Relaxed structures: MgTiPd

In MgTiPd, one Ti atom in 8 was replaced by Nb or Ta. All runs used one cell of 24 atoms, in which the atoms and the lattice relaxed.

MgTiPd (P4/nmm), relaxed in r2SCAN:
{"group": "P4/nmm", "origin": 2, "cell": {"a": 3.162, "c": 10.064}, "sites": [["Mg", "2c", 0.25, 0.25, 0.1065], ["Pd", "2c", 0.25, 0.25, 0.7356], ["Ti", "2c", 0.25, 0.25, 0.4157]]}

MgTiPd (P4/nmm), relaxed in r2SCAN+D3(BJ):
{"group": "P4/nmm", "origin": 2, "cell": {"a": 3.142, "c": 9.924}, "sites": [["Mg", "2c", 0.25, 0.25, 0.1041], ["Pd", "2c", 0.25, 0.25, 0.7382], ["Ti", "2c", 0.25, 0.25, 0.4152]]}

MgTiPd (P4/nmm), relaxed in HSE06:
{"group": "P4/nmm", "origin": 2, "cell": {"a": 3.143, "c": 10.2}, "sites": [["Mg", "2c", 0.25, 0.25, 0.108], ["Pd", "2c", 0.25, 0.25, 0.7365], ["Ti", "2c", 0.25, 0.25, 0.4166]]}

MgTiPd (P4/nmm), relaxed in HSE12s:
{"group": "P4/nmm", "origin": 2, "cell": {"a": 3.136, "c": 10.242}, "sites": [["Mg", "2c", 0.25, 0.25, 0.1084], ["Pd", "2c", 0.25, 0.25, 0.7365], ["Ti", "2c", 0.25, 0.25, 0.4165]]}

Nb substituting for Ti in MgTiPd (P4/nmm), 1 in 8, relaxed in r2SCAN:
{"group": "I4mm", "cell": {"a": 6.334, "c": 20.163}, "sites": [["Mg", "2a", 0, 0, 0.3232], ["Mg", "2a", 0, 0, 0.8216], ["Mg", "4b", 0, 0.5, 0.322], ["Mg", "8c", 0.25, 0.25, 0.9282], ["Nb", "2a", 0, 0, 0.6648], ["Pd", "2a", 0, 0, 0.0063], ["Pd", "2a", 0, 0, 0.5065], ["Pd", "4b", 0, 0.5, 0.0073], ["Pd", "8c", 0.248, 0.248, 0.2437], ["Ti", "2a", 0, 0, 0.1679], ["Ti", "4b", 0, 0.5, 0.1672], ["Ti", "8c", 0.2481, 0.2481, 0.0823]]}

Nb substituting for Ti in MgTiPd (P4/nmm), 1 in 8, relaxed in PBEsol:
{"group": "I4mm", "cell": {"a": 6.302, "c": 20.032}, "sites": [["Mg", "2a", 0, 0, 0.4291], ["Mg", "2a", 0, 0, 0.9272], ["Mg", "4b", 0, 0.5, 0.4285], ["Mg", "8c", 0.2498, 0.2498, 0.3213], ["Nb", "2a", 0, 0, 0.5856], ["Pd", "2a", 0, 0, 0.2422], ["Pd", "2a", 0, 0, 0.7424], ["Pd", "4b", 0, 0.5, 0.2414], ["Pd", "8c", 0.2477, 0.2477, 0.0076], ["Ti", "2a", 0, 0, 0.0828], ["Ti", "4b", 0, 0.5, 0.0833], ["Ti", "8c", 0.2482, 0.2482, 0.1672]]}

Nb substituting for Ti in MgTiPd (P4/nmm), 1 in 8, relaxed in r2SCAN+D3(BJ):
{"group": "I4mm", "cell": {"a": 6.3, "c": 19.836}, "sites": [["Mg", "2a", 0, 0, 0.427], ["Mg", "2a", 0, 0, 0.9254], ["Mg", "4b", 0, 0.5, 0.4266], ["Mg", "8c", 0.25, 0.25, 0.8232], ["Nb", "2a", 0, 0, 0.5848], ["Pd", "2a", 0, 0, 0.2453], ["Pd", "2a", 0, 0, 0.745], ["Pd", "4b", 0, 0.5, 0.2442], ["Pd", "8c", 0.248, 0.248, 0.0048], ["Ti", "2a", 0, 0, 0.0819], ["Ti", "4b", 0, 0.5, 0.0825], ["Ti", "8c", 0.248, 0.248, 0.168]]}

Nb substituting for Ti in MgTiPd (P4/nmm), 1 in 8, relaxed in HSE06:
{"group": "I4mm", "cell": {"a": 6.3, "c": 20.393}, "sites": [["Mg", "2a", 0, 0, 0.4292], ["Mg", "2a", 0, 0, 0.9275], ["Mg", "4b", 0, 0.5, 0.4287], ["Mg", "8c", 0.2497, 0.2497, 0.8211], ["Nb", "2a", 0, 0, 0.5857], ["Pd", "2a", 0, 0, 0.2444], ["Pd", "2a", 0, 0, 0.7434], ["Pd", "4b", 0, 0.5, 0.2429], ["Pd", "8c", 0.2482, 0.2482, 0.0062], ["Ti", "2a", 0, 0, 0.0822], ["Ti", "4b", 0, 0.5, 0.0832], ["Ti", "8c", 0.2476, 0.2476, 0.1673]]}

Nb substituting for Ti in MgTiPd (P4/nmm), 1 in 8, relaxed in HSE12s:
{"group": "I4mm", "cell": {"a": 6.279, "c": 20.533}, "sites": [["Mg", "2a", 0, 0, 0.4297], ["Mg", "2a", 0, 0, 0.9277], ["Mg", "4b", 0, 0.5, 0.429], ["Mg", "8c", 0.2498, 0.2498, 0.8207], ["Nb", "2a", 0, 0, 0.586], ["Pd", "2a", 0, 0, 0.2443], ["Pd", "2a", 0, 0, 0.7432], ["Pd", "4b", 0, 0.5, 0.2427], ["Pd", "8c", 0.248, 0.248, 0.0063], ["Ti", "2a", 0, 0, 0.082], ["Ti", "4b", 0, 0.5, 0.0832], ["Ti", "8c", 0.2473, 0.2473, 0.1673]]}

Ta substituting for Ti in MgTiPd (P4/nmm), 1 in 8, relaxed in r2SCAN:
{"group": "I4mm", "cell": {"a": 6.327, "c": 20.18}, "sites": [["Mg", "2a", 0, 0, 0.4279], ["Mg", "2a", 0, 0, 0.927], ["Mg", "4b", 0, 0.5, 0.428], ["Mg", "8c", 0.2499, 0.2499, 0.8217], ["Pd", "2a", 0, 0, 0.2438], ["Pd", "2a", 0, 0, 0.7433], ["Pd", "4b", 0, 0.5, 0.2431], ["Pd", "8c", 0.2488, 0.2488, 0.0064], ["Ta", "2a", 0, 0, 0.5842], ["Ti", "2a", 0, 0, 0.0824], ["Ti", "4b", 0, 0.5, 0.0831], ["Ti", "8c", 0.2487, 0.2487, 0.1677]]}

Ta substituting for Ti in MgTiPd (P4/nmm), 1 in 8, relaxed in PBEsol:
{"group": "I4mm", "cell": {"a": 6.298, "c": 20.05}, "sites": [["Mg", "2a", 0, 0, 0.1775], ["Mg", "2a", 0, 0, 0.6784], ["Mg", "4b", 0, 0.5, 0.1785], ["Mg", "8c", 0.25, 0.25, 0.0712], ["Pd", "2a", 0, 0, 0.4924], ["Pd", "2a", 0, 0, 0.992], ["Pd", "4b", 0, 0.5, 0.4918], ["Pd", "8c", 0.2484, 0.2484, 0.2576], ["Ta", "2a", 0, 0, 0.8345], ["Ti", "2a", 0, 0, 0.333], ["Ti", "4b", 0, 0.5, 0.3337], ["Ti", "8c", 0.2487, 0.2487, 0.4172]]}

Ta substituting for Ti in MgTiPd (P4/nmm), 1 in 8, relaxed in r2SCAN+D3(BJ):
{"group": "I4mm", "cell": {"a": 6.295, "c": 19.855}, "sites": [["Mg", "2a", 0, 0, 0.0735], ["Mg", "2a", 0, 0, 0.5743], ["Mg", "4b", 0, 0.5, 0.0734], ["Mg", "8c", 0.2499, 0.2499, 0.6769], ["Pd", "2a", 0, 0, 0.2547], ["Pd", "2a", 0, 0, 0.7553], ["Pd", "4b", 0, 0.5, 0.2554], ["Pd", "8c", 0.2487, 0.2487, 0.4951], ["Ta", "2a", 0, 0, 0.9162], ["Ti", "2a", 0, 0, 0.4179], ["Ti", "4b", 0, 0.5, 0.4172], ["Ti", "8c", 0.2486, 0.2486, 0.332]]}

Ta substituting for Ti in MgTiPd (P4/nmm), 1 in 8, relaxed in HSE06:
{"group": "I4mm", "cell": {"a": 6.296, "c": 20.41}, "sites": [["Mg", "2a", 0, 0, 0.4286], ["Mg", "2a", 0, 0, 0.9277], ["Mg", "4b", 0, 0.5, 0.4287], ["Mg", "8c", 0.2497, 0.2497, 0.821], ["Pd", "2a", 0, 0, 0.2444], ["Pd", "2a", 0, 0, 0.7433], ["Pd", "4b", 0, 0.5, 0.2433], ["Pd", "8c", 0.2488, 0.2488, 0.0061], ["Ta", "2a", 0, 0, 0.5847], ["Ti", "2a", 0, 0, 0.0825], ["Ti", "4b", 0, 0.5, 0.0835], ["Ti", "8c", 0.2481, 0.2481, 0.1672]]}

Ta substituting for Ti in MgTiPd (P4/nmm), 1 in 8, relaxed in HSE12s:
{"group": "I4mm", "cell": {"a": 6.276, "c": 20.537}, "sites": [["Mg", "2a", 0, 0, 0.4291], ["Mg", "2a", 0, 0, 0.9278], ["Mg", "4b", 0, 0.5, 0.429], ["Mg", "8c", 0.2497, 0.2497, 0.8208], ["Pd", "2a", 0, 0, 0.2444], ["Pd", "2a", 0, 0, 0.7431], ["Pd", "4b", 0, 0.5, 0.2431], ["Pd", "8c", 0.2486, 0.2486, 0.0063], ["Ta", "2a", 0, 0, 0.585], ["Ti", "2a", 0, 0, 0.0823], ["Ti", "4b", 0, 0.5, 0.0835], ["Ti", "8c", 0.2479, 0.2479, 0.1672]]}
